Relaxed structures: BaSbAs

Films of BaSbAs with (11-20) faces were cut to different thicknesses. Each has the bulk's composition, and bare surfaces. The in-plane lattice was held at the bulk's, and all atoms relaxed.

The (11-20) surface of BaSbAs (P3m1), 7.2 Å film, relaxed in r2SCAN:
9
Lattice="8.4054 0 0 0 4.8231 0 0 0 17.8058" pbc="T T F"
Sb 7.04 2.469 6.548
As 1.369 2.226 6.626
Ba 4.167 0 6.775
As 5.818 2.305 8.903
Sb 2.657 2.475 8.903
Ba 8.4 4.803 8.903
Ba 4.167 0 11.03
As 1.369 2.226 11.18
Sb 7.04 2.469 11.258

The (11-20) surface of BaSbAs (P3m1), 7.2 Å film, relaxed in PBEsol:
9
Lattice="8.3163 0 0 0 4.6899 0 0 0 17.8058" pbc="T T F"
As 1.352 2.167 6.629
Sb 6.965 2.398 6.551
Ba 4.132 4.685 6.79
As 5.723 2.252 8.903
Sb 2.648 2.404 8.903
Ba 8.311 4.671 8.903
Ba 4.132 4.685 11.016
As 1.352 2.167 11.177
Sb 6.965 2.398 11.255

The (11-20) surface of BaSbAs (P3m1), 9.6 Å film, relaxed in r2SCAN:
12
Lattice="8.4054 0 0 0 4.8231 0 0 0 20.2087" pbc="T T F"
Sb 7.431 2.376 6.02
As 1.493 2.376 6.73
Ba 3.914 4.788 6.957
As 5.841 2.376 8.191
Ba 8.255 4.788 8.619
Sb 2.485 2.376 9.392
Sb 6.687 2.376 10.817
Ba 4.052 4.788 11.59
As 1.638 2.376 12.018
Ba 8.117 4.788 13.252
As 5.696 2.376 13.479
Sb 3.229 2.376 14.189

The (11-20) surface of BaSbAs (P3m1), 9.6 Å film, relaxed in PBEsol:
12
Lattice="8.3163 0 0 0 4.6899 0 0 0 20.2087" pbc="T T F"
Sb 7.277 2.311 6.12
As 1.47 2.31 6.726
Ba 3.923 4.655 6.921
As 5.715 2.31 8.324
Ba 8.195 4.655 8.662
Sb 2.527 2.31 9.31
Sb 6.685 2.31 10.899
Ba 4.036 4.655 11.546
As 1.557 2.31 11.885
Ba 8.081 4.655 13.288
As 5.628 2.31 13.482
Sb 3.118 2.311 14.089

The (11-20) surface of BaSbAs (P3m1), 12.0 Å film, relaxed in r2SCAN:
15
Lattice="8.4054 0 0 0 4.8231 0 0 0 22.6116" pbc="T T F"
Sb 7.375 2.375 6.305
As 1.626 2.379 6.747
Ba 4.17 4.788 6.883
As 5.905 2.377 8.457
Ba 8.316 4.787 8.887
Sb 2.696 2.375 9.127
As 0.826 2.376 11.306
Sb 6.447 2.375 11.306
Ba 3.995 4.787 11.306
Sb 2.696 2.375 13.484
Ba 8.316 4.787 13.724
As 5.905 2.377 14.155
Ba 4.17 4.788 15.728
As 1.626 2.379 15.864
Sb 7.375 2.375 16.307

The (11-20) surface of BaSbAs (P3m1), 12.0 Å film, relaxed in PBEsol:
15
Lattice="8.3163 0 0 0 4.6899 0 0 0 22.6116" pbc="T T F"
Sb 7.238 2.31 6.365
As 1.588 2.313 6.795
Ba 4.118 4.655 6.883
As 5.785 2.311 8.528
Ba 8.241 4.655 8.903
Sb 2.719 2.309 9.149
As 0.87 2.312 11.306
Sb 6.437 2.309 11.306
Ba 4.001 4.654 11.306
Sb 2.719 2.309 13.463
Ba 8.241 4.655 13.709
As 5.785 2.311 14.084
Ba 4.118 4.655 15.729
As 1.588 2.313 15.816
Sb 7.238 2.31 16.247

The (11-20) surface of BaSbAs (P3m1), 14.4 Å film, relaxed in r2SCAN:
18
Lattice="8.4054 0 0 0 4.8231 0 0 0 25.0145" pbc="T T F"
Sb 7.73 2.376 5.899
As 1.685 2.376 6.925
Ba 4.064 4.788 6.921
As 6.115 2.376 7.896
Ba 0.026 4.788 8.81
Sb 3.104 2.376 9.436
Sb 6.074 2.376 10.786
As 1.219 2.376 11.314
Ba 3.603 4.788 11.971
Ba 7.806 4.788 13.044
As 5.421 2.376 13.701
Sb 1.871 2.376 14.229
Sb 7.307 2.376 15.579
Ba 4.229 4.788 16.205
As 1.913 2.376 17.118
As 5.887 2.376 18.089
Ba 8.267 4.788 18.094
Sb 3.528 2.376 19.116

The (11-20) surface of BaSbAs (P3m1), 14.4 Å film, relaxed in PBEsol:
18
Lattice="8.3163 0 0 0 4.6899 0 0 0 25.0145" pbc="T T F"
Sb 7.608 2.311 5.998
Ba 4.059 4.655 6.948
As 1.685 2.31 6.992
As 6.034 2.31 8.033
Ba 0.04 4.655 8.86
Sb 3.087 2.311 9.437
Sb 6.042 2.311 10.884
As 1.151 2.31 11.298
Ba 3.558 4.656 11.948
Ba 7.716 4.656 13.067
As 5.309 2.31 13.716
Sb 1.883 2.311 14.131
Sb 7.246 2.311 15.578
Ba 4.198 4.655 16.154
As 1.876 2.31 16.982
As 5.843 2.31 18.022
Ba 8.217 4.655 18.066
Sb 3.45 2.311 19.017
